Relaxed structures from a DFT study of C on N's site in InN (P63mc)

They can include metastable forms and reference structures, such as a clean host or a free molecule. Learned potentials proposed many of the starting structures, and made any amorphous part.

A periodic cell (CIn36N35, charge -1), relaxed in r2SCAN:
72
Lattice="10.6423 0 0 5.3212 9.2165 0 0 0 11.4437" pbc="T T T"
In 10.646 2.058 0
In 5.329 5.127 0
N 3.568 2.044 2.16
N 7.08 2.041 2.16
C 10.643 2.041 2.158
N 5.328 5.124 2.169
N 8.874 5.132 2.162
N 12.423 5.135 2.159
N 7.112 8.188 2.16
N 10.642 8.19 2.16
N 14.175 8.18 2.16
In 8.884 1.031 2.847
In 3.546 4.093 2.836
In 7.109 4.09 2.837
In 10.651 4.075 2.845
In 5.325 7.184 2.837
In 1.764 1.037 2.851
In 5.324 1.02 2.851
In 8.87 7.167 2.851
In 12.414 7.168 2.852
N 1.8 1.018 5.042
N 5.327 1.024 5.024
N 8.853 1.016 5.04
N 3.557 4.102 5.011
N 7.098 4.101 5.012
N 10.649 4.117 5.035
N 5.326 7.171 5.012
N 8.876 7.171 5.023
N 12.417 7.172 5.024
In 10.646 2.049 5.662
In 3.56 2.057 5.71
In 7.095 2.055 5.71
In 5.328 5.127 5.705
In 8.871 5.124 5.707
In 12.427 5.124 5.708
In 7.101 8.191 5.711
In 10.646 8.195 5.716
In 14.194 8.19 5.709
N 10.642 2.048 7.841
N 3.557 2.055 7.88
N 7.086 2.055 7.879
N 5.323 5.122 7.879
N 8.86 5.124 7.876
N 12.427 5.123 7.877
N 7.094 8.184 7.88
N 10.642 8.192 7.887
N 14.19 8.183 7.879
In 1.772 1.027 8.541
In 8.87 1.026 8.54
In 10.643 4.094 8.539
In 5.321 1.024 8.58
In 3.551 4.098 8.58
In 7.095 4.098 8.579
In 5.32 7.169 8.581
In 8.867 7.167 8.579
In 12.416 7.167 8.578
N 1.782 1.03 10.699
N 5.324 1.03 10.747
N 8.87 1.027 10.697
N 7.101 4.1 10.749
N 10.649 4.109 10.695
N 8.869 7.172 10.747
N 12.423 7.172 10.746
N 3.554 4.101 10.75
N 5.325 7.176 10.751
In 3.541 2.046 11.436
In 7.112 2.044 11.436
In 8.887 5.118 11.437
In 12.41 5.119 11.435
In 7.099 8.216 11.437
In 10.646 8.195 11.434
In 14.193 8.214 11.437

A periodic cell (CIn36N35, charge +1, atomic moments summing to 1.5 μB), relaxed in r2SCAN:
72
Lattice="10.6423 0 0 5.3212 9.2165 0 0 0 11.4437" pbc="T T T"
N 3.557 2.045 2.153
N 7.085 2.054 2.154
C 10.642 2.059 2.157
N 5.313 5.118 2.158
N 8.859 5.139 2.156
N 12.41 5.126 2.159
N 7.108 8.174 2.15
N 10.649 8.195 2.155
N 14.186 8.188 2.155
In 1.787 0.997 2.842
In 3.538 4.096 2.845
In 7.094 4.106 2.845
In 5.326 7.168 2.84
In 5.322 1.016 2.855
In 8.842 1.012 2.869
In 10.619 4.11 2.873
In 8.878 7.171 2.855
In 12.411 7.167 2.856
N 1.783 1.024 5.019
N 5.327 1.031 5.019
N 8.864 1.024 5.037
N 3.549 4.104 5.014
N 7.099 4.106 5.016
N 10.644 4.127 5.048
N 5.327 7.169 5.009
N 8.878 7.18 5.022
N 12.422 7.179 5.022
In 3.556 2.061 5.706
In 7.095 2.067 5.716
In 10.649 2.063 5.691
In 5.323 5.124 5.709
In 8.864 5.136 5.722
In 12.428 5.132 5.719
In 7.096 8.189 5.706
In 10.65 8.202 5.718
In 14.202 8.187 5.713
N 10.646 2.048 7.863
N 3.555 2.053 7.873
N 7.094 2.054 7.884
N 5.321 5.121 7.879
N 8.866 5.124 7.891
N 12.42 5.124 7.888
N 7.097 8.185 7.872
N 10.646 8.195 7.885
N 14.193 8.188 7.88
In 1.781 1.02 8.539
In 8.873 1.025 8.546
In 5.324 1.025 8.572
In 3.55 4.098 8.575
In 7.093 4.101 8.578
In 10.643 4.094 8.553
In 5.325 7.167 8.573
In 8.873 7.171 8.573
In 12.418 7.171 8.574
N 1.797 1.015 10.703
N 5.334 1.029 10.742
N 8.873 1.024 10.717
N 3.552 4.098 10.746
N 7.102 4.102 10.748
N 10.649 4.091 10.727
N 5.328 7.172 10.744
N 8.881 7.168 10.741
N 12.423 7.168 10.745
In 3.553 2.047 11.421
In 10.665 2.03 11.405
In 7.11 2.054 11.424
In 5.325 5.123 11.431
In 8.881 5.12 11.432
In 12.416 5.117 11.43
In 7.107 8.193 11.423
In 10.65 8.196 11.427
In 14.196 8.198 11.425

A periodic cell (CIn36N35, atomic moments summing to 0.7 μB), relaxed in r2SCAN:
72
Lattice="10.6423 0 0 5.3212 9.2165 0 0 0 11.4437" pbc="T T T"
C 10.649 2.05 2.145
N 3.545 2.036 2.158
N 7.096 2.049 2.156
N 5.31 5.111 2.164
N 8.858 5.143 2.154
N 12.407 5.123 2.155
N 7.11 8.168 2.153
N 10.651 8.197 2.157
N 14.188 8.185 2.157
In 3.531 4.087 2.844
In 7.098 4.103 2.842
In 5.328 7.164 2.842
In 1.759 0.992 2.863
In 5.32 1.02 2.853
In 8.86 1.011 2.88
In 10.614 4.096 2.856
In 8.877 7.172 2.854
In 12.412 7.164 2.853
N 1.798 1.014 5.04
N 5.333 1.03 5.018
N 8.86 1.019 5.047
N 3.553 4.1 5.013
N 7.099 4.106 5.012
N 10.646 4.122 5.035
N 5.331 7.168 5.012
N 8.884 7.178 5.022
N 12.425 7.178 5.019
In 3.561 2.057 5.712
In 7.097 2.067 5.719
In 10.656 2.058 5.677
In 5.324 5.123 5.71
In 8.868 5.132 5.713
In 12.428 5.129 5.711
In 7.104 8.186 5.717
In 10.654 8.201 5.717
In 14.204 8.185 5.72
N 10.645 2.05 7.849
N 3.558 2.053 7.879
N 7.09 2.056 7.884
N 5.32 5.12 7.881
N 8.86 5.127 7.878
N 12.426 5.126 7.877
N 7.096 8.182 7.883
N 10.648 8.196 7.885
N 14.194 8.185 7.886
In 1.775 1.024 8.54
In 8.873 1.027 8.542
In 10.642 4.099 8.537
In 5.323 1.026 8.579
In 3.548 4.097 8.577
In 7.094 4.102 8.579
In 5.324 7.165 8.581
In 8.873 7.17 8.575
In 12.419 7.168 8.578
N 1.783 1.025 10.7
N 8.87 1.026 10.705
N 3.549 4.098 10.749
N 10.646 4.109 10.694
N 8.875 7.175 10.743
N 12.425 7.173 10.749
N 5.327 1.032 10.751
N 7.099 4.103 10.75
N 5.326 7.172 10.752
In 3.538 2.045 11.426
In 7.112 2.051 11.424
In 10.65 2.059 11.419
In 5.323 5.123 11.437
In 8.884 5.123 11.428
In 12.407 5.117 11.424
In 7.102 8.208 11.428
In 10.648 8.197 11.429
In 14.197 8.208 11.427

A periodic cell (CIn70N69, charge +1, atomic moments summing to 1.5 μB), relaxed in r2SCAN:
140
Lattice="10.6423 6.1444 -5.7219 3.5474 12.2887 5.7219 12.4161 -3.0722 5.7219" pbc="T T T"
N 8.86 5.12 -3.562
N 12.431 5.097 -3.573
C 10.639 8.203 -3.56
In 7.083 4.091 -2.87
In 10.643 4.096 -2.88
In 12.445 7.143 -2.896
In 8.834 7.17 -2.853
N 1.796 1.009 -0.747
N 7.094 4.096 -0.703
N 10.641 4.096 -0.708
N 14.189 4.098 -0.708
N 17.739 4.096 -0.706
N 8.855 7.162 -0.685
N 12.416 7.167 -0.715
N 15.963 7.168 -0.71
N 14.187 10.243 -0.71
N 10.64 10.26 -0.68
N 12.417 13.317 -0.704
In 3.551 2.043 -0.027
In 7.098 2.045 -0.015
In 10.645 2.046 -0.018
In 14.189 2.048 -0.021
In 5.317 5.119 -0.014
In 8.868 5.111 -0.005
In 12.413 5.116 -0.016
In 15.964 5.121 -0.018
In 19.513 5.117 -0.015
In 7.084 8.199 -0.006
In 10.638 8.201 -0.019
In 14.193 8.198 -0.021
In 17.739 8.192 -0.018
In 8.86 11.275 -0.005
In 12.422 11.274 -0.006
In 15.964 11.264 -0.018
In 14.193 14.339 -0.016
N 3.569 2.044 2.148
N 14.183 8.192 2.148
N 5.326 -1.028 2.152
N 7.102 2.049 2.154
N 10.644 2.049 2.155
N 14.187 2.05 2.152
N 17.734 2.048 2.156
N 1.766 5.129 2.159
N 5.314 5.118 2.156
N 8.866 5.118 2.161
N 12.411 5.123 2.153
N 15.951 5.121 2.151
N 19.485 5.118 2.156
N 7.09 8.191 2.16
N 10.639 8.192 2.151
N 17.732 8.191 2.152
N 21.269 8.218 2.157
N 8.864 11.266 2.161
N 12.415 11.267 2.161
N 15.959 11.263 2.152
N 19.504 11.269 2.152
N 10.644 14.336 2.157
N 14.187 14.339 2.155
N 17.736 14.329 2.15
In 5.336 1.016 2.843
In 8.872 1.022 2.846
In 12.416 1.019 2.831
In 15.959 1.023 2.844
In 3.539 4.093 2.842
In 7.089 4.096 2.847
In 10.64 4.096 2.849
In 14.182 4.096 2.845
In 5.316 7.167 2.847
In 8.866 7.169 2.846
In 12.411 7.171 2.844
In 15.958 7.169 2.84
In 19.505 7.173 2.844
In 7.092 10.239 2.847
In 10.64 10.241 2.843
In 14.188 10.239 2.843
In 17.734 10.241 2.839
In 21.277 10.26 2.849
In 8.867 13.313 2.846
In 12.417 13.313 2.849
In 15.961 13.311 2.84
In 19.51 13.314 2.842
In 17.752 16.369 2.842
In 17.715 4.093 2.851
In 23.032 7.191 2.872
N 10.645 -2.05 5.001
N 8.872 1.02 5.018
N 12.417 1.017 5.006
N 15.96 1.023 5.016
N 7.094 4.094 5.015
N 10.644 4.092 5.017
N 14.184 4.093 5.016
N 17.733 4.095 5.018
N 5.319 7.167 5.015
N 8.871 7.165 5.014
N 12.415 7.168 5.014
N 15.959 7.165 5.009
N 19.513 7.169 5.013
N 3.547 10.243 5.016
N 7.1 10.234 5.014
N 10.646 10.238 5.013
N 14.19 10.238 5.013
N 17.74 10.239 5.011
N 21.286 10.246 5.017
N 8.875 13.31 5.015
N 12.419 13.313 5.018
N 15.965 13.313 5.012
N 19.511 13.317 5.012
N 23.059 13.314 5.019
In 12.445 -1.049 5.679
In 10.644 2.046 5.711
In 14.186 2.046 5.71
In 8.867 5.119 5.705
In 12.413 5.123 5.708
In 15.958 5.121 5.704
In 7.096 8.187 5.703
In 10.641 8.192 5.707
In 14.188 8.191 5.702
In 17.734 8.189 5.696
In 5.33 11.259 5.695
In 8.872 11.26 5.702
In 12.417 11.263 5.702
In 15.964 11.264 5.694
In 19.511 11.27 5.698
In 23.059 11.266 5.709
In 21.283 14.337 5.706
In 24.832 14.336 5.707
N 12.414 5.125 7.878
N 15.96 5.118 7.875
N 10.643 8.192 7.877
N 14.19 8.189 7.874
N 17.736 8.181 7.864
N 12.418 11.264 7.875
N 15.968 11.261 7.866
N 19.517 11.268 7.867
In 14.193 10.239 8.549
In 17.746 10.232 8.536
In 14.185 4.106 8.572
In 12.415 7.172 8.569
In 15.963 7.168 8.565
In 10.646 10.238 8.566

A periodic cell (CIn70N69, charge -1), relaxed in r2SCAN:
140
Lattice="10.6423 6.1444 -5.7219 3.5474 12.2887 5.7219 12.4161 -3.0722 5.7219" pbc="T T T"
N 8.845 5.101 -3.563
N 12.438 5.102 -3.566
C 10.642 8.193 -3.563
In 7.085 4.089 -2.872
In 10.643 4.114 -2.886
In 8.881 7.177 -2.875
In 12.404 7.176 -2.878
N 1.784 1.022 -0.748
N 7.088 4.091 -0.7
N 10.642 4.099 -0.711
N 14.197 4.093 -0.71
N 17.742 4.095 -0.71
N 8.85 7.157 -0.68
N 12.438 7.157 -0.682
N 15.976 7.165 -0.704
N 14.191 10.241 -0.708
N 10.644 10.264 -0.682
N 12.419 13.325 -0.703
In 10.643 8.193 -0.053
In 3.537 2.041 -0.009
In 7.093 2.044 -0.014
In 14.194 2.048 -0.024
In 10.642 2.052 -0.028
In 5.314 5.117 -0.011
In 8.865 5.116 -0.012
In 12.421 5.115 -0.018
In 15.968 5.117 -0.017
In 19.524 5.112 -0.01
In 7.089 8.192 -0.013
In 14.199 8.191 -0.019
In 17.75 8.188 -0.017
In 8.867 11.271 -0.018
In 12.42 11.273 -0.018
In 15.963 11.265 -0.023
In 14.191 14.35 -0.016
N 10.642 2.051 2.139
N 14.195 2.051 2.143
N 10.643 8.194 2.135
N 15.966 11.267 2.149
N 19.51 11.274 2.147
N 17.744 14.332 2.146
N 5.332 -1.028 2.15
N 3.578 2.04 2.159
N 7.108 2.046 2.156
N 17.729 2.044 2.157
N 5.318 5.12 2.16
N 8.867 5.116 2.161
N 12.413 5.115 2.156
N 15.954 5.119 2.153
N 19.482 5.111 2.158
N 1.781 5.151 2.16
N 7.09 8.194 2.16
N 14.196 8.194 2.155
N 17.744 8.191 2.154
N 21.28 8.222 2.157
N 8.863 11.265 2.156
N 12.42 11.269 2.156
N 10.636 14.33 2.154
N 14.191 14.344 2.154
In 5.334 1.02 2.846
In 8.879 1.021 2.843
In 12.418 1.026 2.825
In 15.958 1.022 2.849
In 3.535 4.089 2.838
In 7.092 4.094 2.844
In 10.641 4.092 2.846
In 14.185 4.094 2.846
In 17.726 4.093 2.85
In 5.317 7.169 2.844
In 8.872 7.171 2.832
In 12.414 7.169 2.827
In 15.969 7.167 2.838
In 19.527 7.161 2.836
In 23.059 7.154 2.845
In 7.09 10.242 2.845
In 10.642 10.239 2.828
In 14.192 10.242 2.837
In 17.742 10.241 2.834
In 21.285 10.252 2.841
In 8.863 13.31 2.846
In 12.417 13.318 2.839
In 15.965 13.318 2.834
In 19.517 13.317 2.837
In 17.747 16.38 2.84
N 10.637 -2.051 4.974
N 8.88 1.019 5.014
N 12.419 1.034 4.976
N 15.958 1.021 5.019
N 7.096 4.093 5.016
N 10.643 4.094 5.015
N 14.189 4.096 5.015
N 17.729 4.093 5.021
N 5.319 7.171 5.016
N 8.87 7.169 5.006
N 12.415 7.168 5.001
N 15.965 7.167 5.007
N 19.514 7.167 5.011
N 7.093 10.242 5.014
N 10.642 10.24 5.002
N 14.19 10.241 5.006
N 17.741 10.241 5.004
N 21.286 10.248 5.012
N 3.548 10.253 5.015
N 8.868 13.311 5.015
N 12.416 13.315 5.008
N 15.966 13.316 5.004
N 19.516 13.316 5.006
N 23.06 13.317 5.013
In 12.419 -1.023 5.725
In 10.658 2.041 5.712
In 14.178 2.044 5.713
In 8.871 5.121 5.698
In 12.415 5.122 5.701
In 15.959 5.122 5.708
In 7.096 8.194 5.698
In 10.644 8.193 5.694
In 14.189 8.19 5.691
In 17.74 8.191 5.693
In 5.323 11.283 5.711
In 8.869 11.262 5.701
In 12.414 11.266 5.691
In 15.965 11.266 5.689
In 19.513 11.269 5.698
In 23.058 11.271 5.706
In 21.287 14.339 5.708
In 24.831 14.354 5.713
N 12.417 5.133 7.872
N 15.967 5.134 7.878
N 10.647 8.196 7.866
N 14.192 8.192 7.859
N 17.739 8.192 7.86
N 12.416 11.268 7.859
N 15.966 11.267 7.853
N 19.515 11.269 7.864
In 14.192 10.242 8.545
In 17.739 10.242 8.546
In 14.192 4.11 8.568
In 12.42 7.176 8.565
In 15.966 7.18 8.565
In 10.651 10.241 8.564

A periodic cell (CIn70N69, atomic moments summing to 0.7 μB), relaxed in r2SCAN:
140
Lattice="10.6423 6.1444 -5.7219 3.5474 12.2887 5.7219 12.4161 -3.0722 5.7219" pbc="T T T"
N 8.871 5.132 -3.563
N 12.438 5.081 -3.573
C 10.658 8.19 -3.585
In 7.093 4.098 -2.872
In 10.648 4.097 -2.881
In 12.411 7.127 -2.872
In 8.849 7.173 -2.826
N 1.788 1.014 -0.751
N 7.092 4.094 -0.704
N 10.642 4.096 -0.71
N 14.197 4.091 -0.709
N 17.745 4.095 -0.706
N 8.852 7.16 -0.666
N 12.429 7.152 -0.689
N 15.968 7.163 -0.709
N 14.185 10.236 -0.71
N 10.635 10.251 -0.691
N 12.414 13.313 -0.709
In 3.539 2.038 -0.019
In 7.093 2.043 -0.017
In 10.64 2.046 -0.027
In 14.194 2.045 -0.024
In 5.315 5.116 -0.014
In 8.869 5.109 -0.003
In 12.421 5.108 -0.011
In 15.968 5.117 -0.018
In 19.523 5.115 -0.016
In 7.083 8.197 -0.002
In 10.649 8.19 -0.029
In 14.194 8.188 -0.018
In 17.74 8.188 -0.019
In 8.86 11.271 -0.011
In 12.416 11.264 -0.018
In 15.959 11.261 -0.021
In 14.188 14.339 -0.019
N 10.636 2.05 2.141
N 14.197 2.05 2.143
N 10.64 8.19 2.147
N 21.256 8.228 2.148
N 15.958 11.263 2.15
N 19.502 11.272 2.148
N 17.74 14.325 2.147
N 5.33 -1.031 2.151
N 3.549 2.032 2.155
N 7.095 2.045 2.154
N 17.739 2.049 2.157
N 1.752 5.112 2.155
N 5.306 5.112 2.157
N 8.862 5.115 2.164
N 12.414 5.113 2.159
N 15.961 5.119 2.153
N 19.503 5.119 2.158
N 7.087 8.19 2.165
N 14.188 8.191 2.153
N 17.731 8.192 2.151
N 8.864 11.266 2.158
N 12.414 11.264 2.152
N 10.644 14.342 2.153
N 14.186 14.337 2.151
In 5.324 1.014 2.843
In 8.87 1.021 2.842
In 12.416 1.028 2.816
In 15.962 1.021 2.845
In 3.528 4.08 2.841
In 7.085 4.091 2.846
In 10.639 4.091 2.847
In 14.188 4.092 2.846
In 5.313 7.162 2.847
In 8.868 7.168 2.841
In 12.413 7.166 2.838
In 15.96 7.167 2.841
In 19.506 7.172 2.841
In 7.09 10.241 2.847
In 10.64 10.237 2.838
In 14.186 10.238 2.84
In 17.734 10.241 2.836
In 21.276 10.26 2.843
In 8.868 13.314 2.844
In 12.415 13.311 2.842
In 15.962 13.312 2.836
In 19.514 13.314 2.839
In 17.753 16.368 2.842
In 17.729 4.094 2.851
In 23.005 7.183 2.853
N 10.647 -2.046 4.991
N 8.871 1.019 5.013
N 12.414 1.04 4.971
N 15.958 1.019 5.017
N 7.091 4.092 5.015
N 10.64 4.096 5.014
N 14.188 4.093 5.017
N 17.733 4.093 5.02
N 5.317 7.166 5.016
N 8.868 7.167 5.011
N 12.414 7.166 5.009
N 15.961 7.164 5.011
N 19.51 7.166 5.012
N 3.546 10.243 5.014
N 7.095 10.237 5.013
N 10.642 10.237 5.009
N 14.188 10.238 5.009
N 17.74 10.239 5.007
N 21.287 10.245 5.013
N 8.869 13.31 5.014
N 12.414 13.311 5.01
N 15.965 13.314 5.007
N 19.518 13.314 5.008
N 23.064 13.317 5.017
In 12.436 -1.012 5.686
In 10.647 2.045 5.699
In 14.178 2.042 5.701
In 8.865 5.119 5.7
In 12.412 5.12 5.702
In 15.958 5.119 5.706
In 7.093 8.19 5.699
In 10.642 8.19 5.701
In 14.187 8.19 5.698
In 17.734 8.19 5.695
In 5.323 11.27 5.7
In 8.869 11.26 5.702
In 12.414 11.262 5.698
In 15.963 11.264 5.69
In 19.512 11.267 5.698
In 23.06 11.268 5.705
In 21.287 14.337 5.707
In 24.836 14.35 5.705
N 12.414 5.125 7.874
N 15.956 5.115 7.877
N 10.646 8.192 7.873
N 14.191 8.191 7.868
N 17.734 8.183 7.862
N 12.418 11.264 7.868
N 15.968 11.266 7.856
N 19.518 11.268 7.865
In 14.196 10.243 8.547
In 17.742 10.236 8.539
In 14.18 4.094 8.566
In 12.42 7.172 8.567
In 15.962 7.167 8.564
In 10.65 10.239 8.566

A periodic cell (CIn36N35, charge +1, net moment 2 μB), relaxed in HSE06:
72
Lattice="10.6423 0 0 5.3212 9.2165 0 0 0 11.4437" pbc="T T T"
N 3.552 2.051 2.144
N 7.089 2.063 2.148
N 7.104 8.162 2.144
C 10.653 2.095 2.162
N 5.307 5.116 2.157
N 8.846 5.148 2.159
N 12.407 5.126 2.162
N 10.648 8.199 2.159
N 14.195 8.193 2.154
In 1.841 0.955 2.834
In 5.324 7.159 2.849
In 5.32 1.018 2.856
In 8.777 0.983 2.886
In 3.536 4.1 2.854
In 7.085 4.116 2.855
In 10.603 4.172 2.897
In 8.877 7.173 2.858
In 12.408 7.17 2.86
N 1.771 1.031 4.993
N 5.327 1.034 5.015
N 8.871 1.034 5.024
N 3.548 4.107 5.018
N 7.099 4.109 5.021
N 5.326 7.173 5.014
N 8.876 7.183 5.024
N 12.424 7.184 5.022
N 10.641 4.13 5.052
In 3.555 2.065 5.701
In 7.091 2.071 5.719
In 10.65 2.072 5.706
In 5.323 5.127 5.715
In 8.861 5.141 5.733
In 12.427 5.138 5.725
In 7.095 8.191 5.707
In 10.649 8.204 5.719
In 14.202 8.189 5.717
N 3.553 2.049 7.866
N 7.097 2.05 7.884
N 10.648 2.045 7.874
N 5.32 5.118 7.881
N 8.868 5.119 7.898
N 12.416 5.121 7.893
N 7.097 8.182 7.87
N 10.646 8.192 7.883
N 14.192 8.189 7.88
In 1.788 1.013 8.537
In 8.869 1.02 8.548
In 5.323 1.021 8.565
In 3.548 4.096 8.57
In 7.091 4.099 8.576
In 10.643 4.094 8.559
In 5.323 7.163 8.569
In 8.875 7.169 8.571
In 12.415 7.169 8.575
N 1.812 1.002 10.708
N 5.339 1.025 10.737
N 8.879 1.02 10.732
N 3.552 4.097 10.741
N 7.103 4.101 10.745
N 5.33 7.168 10.739
N 8.889 7.163 10.739
N 12.425 7.166 10.746
N 10.652 4.083 10.754
In 10.679 2.009 11.324
In 3.566 2.051 11.409
In 7.106 2.056 11.414
In 5.326 5.12 11.429
In 8.874 5.121 11.435
In 12.426 5.121 11.432
In 7.112 8.175 11.416
In 10.654 8.196 11.429
In 14.199 8.186 11.42

A periodic cell (CIn36N35, charge -1), relaxed in HSE06:
72
Lattice="10.6423 0 0 5.3212 9.2165 0 0 0 11.4437" pbc="T T T"
In 10.648 2.055 0.006
N 3.57 2.044 2.159
N 7.074 2.042 2.159
C 10.641 2.043 2.162
N 5.324 5.122 2.165
N 8.867 5.137 2.16
N 12.423 5.139 2.159
N 7.11 8.18 2.16
N 10.642 8.191 2.16
N 14.174 8.176 2.159
In 1.76 1.035 2.847
In 5.321 1.021 2.849
In 8.883 1.031 2.845
In 3.542 4.092 2.837
In 7.106 4.09 2.837
In 10.646 4.075 2.845
In 5.322 7.181 2.837
In 8.869 7.167 2.848
In 12.414 7.167 2.849
N 1.8 1.018 5.044
N 5.328 1.025 5.023
N 8.857 1.018 5.043
N 3.556 4.102 5.015
N 7.101 4.101 5.014
N 10.65 4.12 5.042
N 5.328 7.172 5.015
N 8.877 7.173 5.022
N 12.42 7.173 5.023
In 3.558 2.055 5.709
In 7.098 2.054 5.708
In 10.649 2.052 5.669
In 5.329 5.126 5.702
In 8.874 5.127 5.706
In 12.426 5.126 5.708
In 7.103 8.194 5.708
In 10.649 8.197 5.712
In 14.195 8.194 5.708
N 10.642 2.047 7.851
N 3.555 2.054 7.879
N 7.088 2.053 7.878
N 5.322 5.121 7.878
N 8.861 5.123 7.876
N 12.425 5.122 7.878
N 7.094 8.184 7.878
N 10.642 8.192 7.884
N 14.19 8.183 7.878
In 1.771 1.026 8.548
In 8.87 1.024 8.548
In 10.642 4.093 8.548
In 5.321 1.025 8.577
In 3.549 4.096 8.578
In 7.095 4.096 8.577
In 5.321 7.168 8.578
In 8.866 7.167 8.576
In 12.417 7.167 8.576
N 1.79 1.026 10.7
N 5.327 1.029 10.742
N 8.865 1.024 10.701
N 3.555 4.102 10.747
N 7.102 4.101 10.746
N 10.649 4.112 10.699
N 5.328 7.175 10.747
N 8.874 7.173 10.742
N 12.422 7.173 10.742
In 3.544 2.047 11.437
In 7.111 2.046 11.437
In 5.329 5.127 11.442
In 8.887 5.12 11.437
In 12.412 5.121 11.437
In 7.102 8.213 11.438
In 10.648 8.197 11.435
In 14.195 8.211 11.437

A periodic cell (CIn36N35, net moment 1 μB), relaxed in HSE06:
72
Lattice="10.6423 0 0 5.3212 9.2165 0 0 0 11.4437" pbc="T T T"
C 10.664 2.068 2.127
N 3.535 2.036 2.156
N 7.106 2.049 2.156
N 5.307 5.107 2.157
N 8.847 5.148 2.15
N 12.405 5.123 2.155
N 7.106 8.156 2.15
N 10.65 8.198 2.156
N 14.195 8.19 2.156
In 3.531 4.09 2.845
In 7.092 4.106 2.844
In 5.326 7.155 2.844
In 1.766 0.966 2.867
In 5.318 1.02 2.851
In 8.844 0.996 2.9
In 10.601 4.121 2.86
In 8.877 7.172 2.853
In 12.412 7.166 2.85
N 1.793 1.016 5.038
N 5.333 1.031 5.014
N 8.868 1.023 5.049
N 3.552 4.1 5.013
N 7.1 4.104 5.014
N 10.645 4.121 5.036
N 5.329 7.169 5.014
N 8.882 7.178 5.021
N 12.425 7.179 5.015
In 3.559 2.055 5.709
In 7.096 2.064 5.718
In 10.659 2.062 5.693
In 5.324 5.123 5.709
In 8.869 5.133 5.714
In 12.425 5.131 5.708
In 7.103 8.187 5.716
In 10.653 8.201 5.714
In 14.202 8.186 5.72
N 3.557 2.051 7.875
N 7.094 2.053 7.882
N 10.647 2.051 7.862
N 5.321 5.119 7.879
N 8.862 5.126 7.877
N 12.425 5.127 7.874
N 7.096 8.184 7.879
N 10.648 8.196 7.882
N 14.195 8.188 7.883
In 1.778 1.022 8.545
In 8.875 1.027 8.549
In 10.643 4.103 8.544
In 5.324 1.026 8.574
In 3.547 4.096 8.571
In 7.095 4.1 8.574
In 5.325 7.165 8.575
In 8.872 7.17 8.572
In 12.419 7.169 8.574
N 1.795 1.02 10.702
N 5.333 1.033 10.746
N 8.874 1.028 10.713
N 3.551 4.099 10.743
N 7.102 4.103 10.745
N 10.649 4.121 10.699
N 5.329 7.171 10.745
N 8.881 7.177 10.739
N 12.428 7.177 10.744
In 3.547 2.047 11.42
In 7.113 2.053 11.419
In 10.661 2.063 11.392
In 5.324 5.123 11.43
In 8.882 5.128 11.424
In 12.414 5.124 11.422
In 7.105 8.202 11.424
In 10.652 8.199 11.427
In 14.201 8.207 11.422

A periodic cell (CIn36N35, charge +1, net moment 2 μB), relaxed in DD-RSH-CAM:
72
Lattice="10.6423 0 0 5.3212 9.2165 0 0 0 11.4437" pbc="T T T"
N 3.553 2.052 2.143
N 7.088 2.065 2.147
N 7.104 8.159 2.143
C 10.653 2.099 2.162
N 5.306 5.116 2.158
N 8.844 5.149 2.159
N 12.408 5.127 2.162
N 10.648 8.199 2.16
N 14.195 8.192 2.153
In 1.849 0.95 2.836
In 5.324 7.159 2.849
In 5.32 1.019 2.855
In 8.768 0.979 2.889
In 3.535 4.101 2.854
In 7.085 4.116 2.855
In 10.602 4.185 2.902
In 8.877 7.173 2.858
In 12.409 7.17 2.86
N 1.772 1.031 4.995
N 5.328 1.034 5.015
N 8.871 1.034 5.027
N 3.548 4.108 5.019
N 7.099 4.11 5.022
N 5.326 7.173 5.014
N 8.876 7.184 5.024
N 12.424 7.184 5.022
N 10.642 4.132 5.057
In 3.556 2.066 5.702
In 7.09 2.072 5.72
In 10.65 2.073 5.704
In 5.322 5.127 5.715
In 8.86 5.142 5.734
In 12.428 5.139 5.726
In 7.095 8.19 5.708
In 10.649 8.204 5.72
In 14.202 8.189 5.717
N 3.554 2.049 7.867
N 10.648 2.044 7.874
N 7.096 2.05 7.884
N 5.32 5.117 7.882
N 8.866 5.119 7.899
N 12.417 5.121 7.894
N 7.097 8.18 7.87
N 10.646 8.192 7.884
N 14.192 8.187 7.881
In 1.789 1.011 8.534
In 8.868 1.019 8.545
In 5.323 1.021 8.565
In 3.549 4.096 8.57
In 7.091 4.099 8.577
In 10.643 4.094 8.556
In 5.323 7.163 8.569
In 8.875 7.169 8.572
In 12.415 7.169 8.576
N 1.814 1 10.705
N 5.34 1.025 10.737
N 8.877 1.019 10.729
N 3.552 4.097 10.742
N 7.103 4.101 10.746
N 5.33 7.167 10.74
N 8.89 7.162 10.74
N 12.425 7.166 10.747
N 10.652 4.083 10.752
In 10.68 2.007 11.31
In 3.567 2.051 11.407
In 7.106 2.056 11.413
In 5.326 5.12 11.429
In 8.874 5.12 11.435
In 12.426 5.121 11.432
In 7.112 8.175 11.415
In 10.654 8.195 11.429
In 14.199 8.186 11.42
